Relaxed structures: KLiTa2O6

In KLiTa2O6, every K atom was replaced by Na, Rb or Cs. Each began in the structure of KLiTa2O6, and the atoms and the lattice relaxed within its symmetry.

RbLiTa2O6 (Cmmm), held on the lattice of KLiTa2O6, relaxed in PBEsol (VASP):
{"group": "Cmmm", "cell": {"a": 7.863, "b": 7.921, "c": 3.963}, "sites": [["Li", "2c", 0, 0.5, 0.5], ["O", "4f", 0.25, 0.25, 0.5], ["O", "4g", 0.2397, 0.5, 0], ["O", "4i", 0, 0.2495, 0], ["Rb", "2d", 0, 0, 0.5], ["Ta", "4e", 0.25, 0.25, 0]]}
